Relaxed structures: BiSb3Se6

Biaxial strain was applied to BiSb3Se6 in the (0001) plane. Positive strain is tensile. The atoms and the rest of the lattice relaxed, so that the only stress is the imposed one.

BiSb3Se6 (R3m), -1.5% biaxial strain in the (0001) plane, relaxed in PBE+D3(BJ) (VASP):
{"group": "Cm", "cell": {"a": 6.918, "b": 3.993, "c": 19.198, "beta": 96.89}, "sites": [["Bi", "2a", 0.3, 0.5, 0.4001], ["Sb", "2a", 0.1991, 0.5, 0.0971], ["Sb", "2a", 0.2009, 0, 0.6026], ["Sb", "2a", 0.3003, 0, 0.9008], ["Se", "2a", 0.0015, 0.5, 0.5045], ["Se", "2a", 0.1044, 0, 0.3131], ["Se", "2a", 0.106, 0.5, 0.818], ["Se", "2a", 0.3933, 0, 0.1798], ["Se", "2a", 0.395, 0.5, 0.6851], ["Se", "2a", 0.4996, 0.5, 0.9989]]}

BiSb3Se6 (R3m), -1.5% biaxial strain in the (0001) plane, relaxed in LDA (CP2K):
{"group": "R3m", "cell": {"a": 3.975, "c": 56.133}, "sites": [["Bi", "3a", 0, 0, 0.7998], ["Sb", "3a", 0, 0, 0.201], ["Sb", "3a", 0, 0, 0.3], ["Sb", "3a", 0, 0, 0.6994], ["Se", "3a", 0, 0, 0.1038], ["Se", "3a", 0, 0, 0.394], ["Se", "3a", 0, 0, 0.5014], ["Se", "3a", 0, 0, 0.6053], ["Se", "3a", 0, 0, 0.8956], ["Se", "3a", 0, 0, 0.9997]]}

BiSb3Se6 (R3m), -3% biaxial strain in the (0001) plane, relaxed in PBE+D3(BJ) (VASP):
{"group": "Cm", "cell": {"a": 6.813, "b": 3.932, "c": 19.49, "beta": 96.68}, "sites": [["Bi", "2a", 0.3001, 0.5, 0.4004], ["Sb", "2a", 0.199, 0.5, 0.0969], ["Sb", "2a", 0.2007, 0, 0.6023], ["Sb", "2a", 0.3004, 0, 0.901], ["Se", "2a", 0.0015, 0.5, 0.5045], ["Se", "2a", 0.1044, 0, 0.3132], ["Se", "2a", 0.1061, 0.5, 0.8181], ["Se", "2a", 0.3932, 0, 0.1797], ["Se", "2a", 0.3949, 0.5, 0.6849], ["Se", "2a", 0.4997, 0.5, 0.9989]]}

BiSb3Se6 (R3m), -3% biaxial strain in the (0001) plane, relaxed in LDA (CP2K):
{"group": "Cm", "cell": {"a": 6.781, "b": 3.915, "c": 19.14, "beta": 96.79}, "sites": [["Bi", "2a", 0.2002, 0, 0.6004], ["Sb", "2a", 0.2, 0.5, 0.0998], ["Sb", "2a", 0.299, 0.5, 0.3973], ["Sb", "2a", 0.3007, 0, 0.902], ["Se", "2a", 0.0003, 0, 0.0009], ["Se", "2a", 0.1044, 0, 0.3135], ["Se", "2a", 0.106, 0.5, 0.8181], ["Se", "2a", 0.3947, 0, 0.1837], ["Se", "2a", 0.3962, 0.5, 0.6884], ["Se", "2a", 0.4986, 0, 0.4958]]}

BiSb3Se6 (R3m), -4.5% biaxial strain in the (0001) plane, relaxed in PBE+D3(BJ) (VASP):
{"group": "Cm", "cell": {"a": 6.707, "b": 3.871, "c": 19.78, "beta": 96.48}, "sites": [["Bi", "2a", 0.3001, 0.5, 0.4005], ["Sb", "2a", 0.199, 0.5, 0.0968], ["Sb", "2a", 0.2006, 0, 0.602], ["Sb", "2a", 0.3004, 0, 0.9012], ["Se", "2a", 0.0015, 0.5, 0.5045], ["Se", "2a", 0.1044, 0, 0.3132], ["Se", "2a", 0.1061, 0.5, 0.8182], ["Se", "2a", 0.3933, 0, 0.1798], ["Se", "2a", 0.3949, 0.5, 0.6848], ["Se", "2a", 0.4997, 0.5, 0.999]]}

BiSb3Se6 (R3m), -4.5% biaxial strain in the (0001) plane, relaxed in LDA (CP2K):
{"group": "R3m", "cell": {"a": 3.854, "c": 57.936}, "sites": [["Bi", "3a", 0, 0, 0.2001], ["Sb", "3a", 0, 0, 0.3007], ["Sb", "3a", 0, 0, 0.6998], ["Sb", "3a", 0, 0, 0.7992], ["Se", "3a", 0, 0, 0.0003], ["Se", "3a", 0, 0, 0.1046], ["Se", "3a", 0, 0, 0.3945], ["Se", "3a", 0, 0, 0.4986], ["Se", "3a", 0, 0, 0.6061], ["Se", "3a", 0, 0, 0.8961]]}

BiSb3Se6 (R3m), -4.5% biaxial strain in the (0001) plane, other dimensions held, relaxed in PBE+D3(BJ) (VASP):
{"group": "Cm", "cell": {"a": 6.707, "b": 3.871, "c": 18.888, "beta": 96.78}, "sites": [["Bi", "2a", 0.2994, 0.5, 0.3981], ["Sb", "2a", 0.1997, 0.5, 0.099], ["Sb", "2a", 0.2015, 0, 0.6045], ["Sb", "2a", 0.2997, 0, 0.899], ["Se", "2a", 0.0016, 0.5, 0.5047], ["Se", "2a", 0.1025, 0, 0.3074], ["Se", "2a", 0.1044, 0.5, 0.813], ["Se", "2a", 0.395, 0, 0.1849], ["Se", "2a", 0.3967, 0.5, 0.6903], ["Se", "2a", 0.4997, 0.5, 0.999]]}

BiSb3Se6 (R3m), -4.5% biaxial strain in the (0001) plane, other dimensions held, relaxed in LDA (CP2K):
{"group": "Cm", "cell": {"a": 6.676, "b": 3.854, "c": 18.555, "beta": 96.88}, "sites": [["Bi", "2a", 0.2992, 0.5, 0.3975], ["Sb", "2a", 0.2, 0.5, 0.0998], ["Sb", "2a", 0.2016, 0, 0.6048], ["Sb", "2a", 0.2995, 0, 0.8983], ["Se", "2a", 0.0015, 0.5, 0.5045], ["Se", "2a", 0.102, 0, 0.306], ["Se", "2a", 0.1038, 0.5, 0.8114], ["Se", "2a", 0.3956, 0, 0.1868], ["Se", "2a", 0.3972, 0.5, 0.6916], ["Se", "2a", 0.4997, 0.5, 0.9991]]}
